Relaxed structures: TiNiAl2

In TiNiAl2, one Ni atom in 9 was replaced by Zn, Pt or Au. All runs used one cell of 36 atoms, in which the atoms and the lattice relaxed.

TiNiAl2 (P3m1), relaxed in r2SCAN:
{"group": "P3m1", "cell": {"a": 2.8, "c": 8.485}, "sites": [["Al", "1a", 0, 0, 0.6227], ["Al", "1b", "1/3", "2/3", 0.3513], ["Ni", "1a", 0, 0, 0.1348], ["Ti", "1b", "1/3", "2/3", 0.8912]]}

TiNiAl2 (P3m1), relaxed in PBEsol:
{"group": "P3m1", "cell": {"a": 2.792, "c": 8.474}, "sites": [["Al", "1b", "1/3", "2/3", 0.6242], ["Al", "1c", "2/3", "1/3", 0.3505], ["Ni", "1b", "1/3", "2/3", 0.1333], ["Ti", "1c", "2/3", "1/3", 0.892]]}

TiNiAl2 (P3m1), relaxed in HSE06:
{"group": "P3m1", "cell": {"a": 2.81, "c": 8.459}, "sites": [["Al", "1b", "1/3", "2/3", 0.6243], ["Al", "1c", "2/3", "1/3", 0.3489], ["Ni", "1b", "1/3", "2/3", 0.1361], ["Ti", "1c", "2/3", "1/3", 0.8907]]}

Zn substituting for Ni in TiNiAl2 (P3m1), 1 in 9, relaxed in r2SCAN:
{"group": "R3m", "cell": {"a": 8.399, "c": 25.687}, "sites": [["Al", "3a", 0, 0, 0.2367], ["Al", "3a", 0, 0, 0.5718], ["Al", "3a", 0, 0, 0.9027], ["Al", "9b", 0.107, 0.5535, 0.9906], ["Al", "9b", 0.1105, 0.5553, 0.3286], ["Al", "9b", 0.1111, 0.2222, 0.9939], ["Al", "18c", 0.0001, 0.3327, 0.9036], ["Ni", "3a", 0, 0, 0.0661], ["Ni", "3a", 0, 0, 0.7331], ["Ni", "18c", 0.0009, 0.3272, 0.3991], ["Ti", "9b", 0.1078, 0.5539, 0.1502], ["Ti", "9b", 0.109, 0.5545, 0.4794], ["Ti", "9b", 0.1105, 0.221, 0.1477], ["Zn", "3a", 0, 0, 0.4021]]}

Zn substituting for Ni in TiNiAl2 (P3m1), 1 in 9, relaxed in PBEsol:
{"group": "R3m", "cell": {"a": 8.374, "c": 25.649}, "sites": [["Al", "3a", 0, 0, 0.236], ["Al", "3a", 0, 0, 0.5712], ["Al", "3a", 0, 0, 0.9023], ["Al", "9b", 0.107, 0.5535, 0.9908], ["Al", "9b", 0.1105, 0.5553, 0.329], ["Al", "9b", 0.1111, 0.5556, 0.6611], ["Al", "18c", 0, 0.3326, 0.9031], ["Ni", "3a", 0, 0, 0.0666], ["Ni", "3a", 0, 0, 0.7337], ["Ni", "18c", 0.0012, 0.3275, 0.3996], ["Ti", "9b", 0.108, 0.554, 0.1499], ["Ti", "9b", 0.1093, 0.5546, 0.4793], ["Ti", "9b", 0.1106, 0.2212, 0.1473], ["Zn", "3a", 0, 0, 0.4023]]}

Zn substituting for Ni in TiNiAl2 (P3m1), 1 in 9, relaxed in HSE06:
{"group": "R3m", "cell": {"a": 8.431, "c": 25.646}, "sites": [["Al", "3a", 0, 0, 0.2363], ["Al", "3a", 0, 0, 0.5716], ["Al", "3a", 0, 0, 0.9017], ["Al", "9b", 0.1064, 0.5532, 0.9906], ["Al", "9b", 0.1105, 0.5553, 0.3301], ["Al", "9b", 0.1109, 0.5554, 0.6611], ["Al", "18c", 0.0007, 0.334, 0.5698], ["Ni", "3a", 0, 0, 0.0651], ["Ni", "3a", 0, 0, 0.7331], ["Ni", "18c", 0.0003, 0.3253, 0.3984], ["Ti", "9b", 0.1075, 0.5538, 0.1511], ["Ti", "9b", 0.1081, 0.554, 0.479], ["Ti", "9b", 0.11, 0.2201, 0.148], ["Zn", "3a", 0, 0, 0.4033]]}

Pt substituting for Ni in TiNiAl2 (P3m1), 1 in 9, relaxed in r2SCAN:
{"group": "R3m", "cell": {"a": 8.423, "c": 25.553}, "sites": [["Al", "3a", 0, 0, 0.0963], ["Al", "3a", 0, 0, 0.4294], ["Al", "3a", 0, 0, 0.7635], ["Al", "9b", 0.219, 0.438, 0.3408], ["Al", "9b", 0.2213, 0.1106, 0.3397], ["Al", "9b", 0.2214, 0.1107, 0.0057], ["Al", "18c", 0.0007, 0.3338, 0.7631], ["Ni", "3a", 0, 0, 0.2668], ["Ni", "3a", 0, 0, 0.9337], ["Ni", "18c", 0.0063, 0.3351, 0.9339], ["Pt", "3a", 0, 0, 0.6001], ["Ti", "9b", 0.221, 0.4421, 0.1843], ["Ti", "9b", 0.2219, 0.1109, 0.1857], ["Ti", "9b", 0.2221, 0.4443, 0.5197]]}

Pt substituting for Ni in TiNiAl2 (P3m1), 1 in 9, relaxed in PBEsol:
{"group": "R3m", "cell": {"a": 8.397, "c": 25.521}, "sites": [["Al", "3a", 0, 0, 0.2359], ["Al", "3a", 0, 0, 0.5701], ["Al", "3a", 0, 0, 0.9032], ["Al", "9b", 0.1047, 0.5523, 0.9926], ["Al", "9b", 0.1106, 0.2212, 0.6606], ["Al", "9b", 0.1108, 0.2216, 0.9947], ["Al", "18c", 0.0003, 0.3329, 0.903], ["Ni", "3a", 0, 0, 0.0669], ["Ni", "3a", 0, 0, 0.7337], ["Ni", "18c", 0.002, 0.3392, 0.3999], ["Pt", "3a", 0, 0, 0.4003], ["Ti", "9b", 0.1085, 0.5543, 0.1488], ["Ti", "9b", 0.1107, 0.5553, 0.8134], ["Ti", "9b", 0.111, 0.2219, 0.8141]]}

Pt substituting for Ni in TiNiAl2 (P3m1), 1 in 9, relaxed in HSE06:
{"group": "R3m", "cell": {"a": 8.456, "c": 25.46}, "sites": [["Al", "3a", 0, 0, 0.2361], ["Al", "3a", 0, 0, 0.5702], ["Al", "3a", 0, 0, 0.903], ["Al", "9b", 0.104, 0.552, 0.9931], ["Al", "9b", 0.1105, 0.2211, 0.6611], ["Al", "9b", 0.1107, 0.2213, 0.9952], ["Al", "18c", 0.0002, 0.3327, 0.903], ["Ni", "3a", 0, 0, 0.0661], ["Ni", "3a", 0, 0, 0.733], ["Ni", "18c", 0.0019, 0.339, 0.3989], ["Pt", "3a", 0, 0, 0.3999], ["Ti", "9b", 0.1094, 0.5547, 0.1492], ["Ti", "9b", 0.111, 0.222, 0.1472], ["Ti", "9b", 0.111, 0.222, 0.8144]]}

Au substituting for Ni in TiNiAl2 (P3m1), 1 in 9, relaxed in r2SCAN:
{"group": "R3m", "cell": {"a": 8.417, "c": 25.705}, "sites": [["Al", "3a", 0, 0, 0.0963], ["Al", "3a", 0, 0, 0.4293], ["Al", "3a", 0, 0, 0.7635], ["Al", "9b", 0.2175, 0.4351, 0.3425], ["Al", "9b", 0.2215, 0.1107, 0.0056], ["Al", "9b", 0.2215, 0.1108, 0.3393], ["Al", "18c", 0.0009, 0.3342, 0.7631], ["Au", "3a", 0, 0, 0.6004], ["Ni", "3a", 0, 0, 0.2666], ["Ni", "3a", 0, 0, 0.9336], ["Ni", "18c", 0.0048, 0.3359, 0.934], ["Ti", "9b", 0.2196, 0.4392, 0.1832], ["Ti", "9b", 0.2219, 0.111, 0.8527], ["Ti", "9b", 0.222, 0.4439, 0.8525]]}

Au substituting for Ni in TiNiAl2 (P3m1), 1 in 9, relaxed in PBEsol:
{"group": "R3m", "cell": {"a": 8.391, "c": 25.664}, "sites": [["Al", "3a", 0, 0, 0.0967], ["Al", "3a", 0, 0, 0.4299], ["Al", "3a", 0, 0, 0.7641], ["Al", "9b", 0.2176, 0.4351, 0.3424], ["Al", "9b", 0.2215, 0.1107, 0.339], ["Al", "9b", 0.2216, 0.1108, 0.0052], ["Al", "18c", 0.001, 0.3342, 0.7636], ["Au", "3a", 0, 0, 0.6001], ["Ni", "3a", 0, 0, 0.266], ["Ni", "3a", 0, 0, 0.933], ["Ni", "18c", 0.0045, 0.3361, 0.9335], ["Ti", "9b", 0.2195, 0.439, 0.1836], ["Ti", "9b", 0.222, 0.4439, 0.8527], ["Ti", "9b", 0.2221, 0.111, 0.853]]}

Au substituting for Ni in TiNiAl2 (P3m1), 1 in 9, relaxed in HSE06:
{"group": "R3m", "cell": {"a": 8.449, "c": 25.627}, "sites": [["Al", "3a", 0, 0, 0.0969], ["Al", "3a", 0, 0, 0.4298], ["Al", "3a", 0, 0, 0.764], ["Al", "9b", 0.2171, 0.4342, 0.3421], ["Al", "9b", 0.2212, 0.1106, 0.3382], ["Al", "9b", 0.2215, 0.1107, 0.0048], ["Al", "18c", 0.0001, 0.3325, 0.097], ["Au", "3a", 0, 0, 0.6003], ["Ni", "3a", 0, 0, 0.2666], ["Ni", "3a", 0, 0, 0.934], ["Ni", "18c", 0.0034, 0.3359, 0.9345], ["Ti", "9b", 0.2194, 0.4389, 0.183], ["Ti", "9b", 0.2212, 0.1106, 0.8525], ["Ti", "9b", 0.2219, 0.4439, 0.8524]]}
